Relaxed structures: AuSbAsBr

In AuSbAsBr, every Sb atom was replaced by P or Bi. Each began in the structure of AuSbAsBr, and the atoms and the lattice relaxed within its symmetry.

AuSbAsBr (R3m), unstable to distortion according to a learned potential, relaxed in PBE+D3(BJ) (VASP):
{"group": "R3m", "cell": {"a": 3.87, "c": 27.06}, "sites": [["As", "3a", 0, 0, 0.3927], ["Au", "3a", 0, 0, 0.4804], ["Br", "3a", 0, 0, 0.873], ["Sb", "3a", 0, 0, 0.0039]]}

AuBiAsBr (R3m), unstable to distortion according to a learned potential, relaxed in PBE+D3(BJ) (VASP):
{"group": "R3m", "cell": {"a": 4.009, "c": 26.51}, "sites": [["As", "3a", 0, 0, 0.6073], ["Au", "3a", 0, 0, 0.5175], ["Bi", "3a", 0, 0, 0.9981], ["Br", "3a", 0, 0, 0.1271]]}
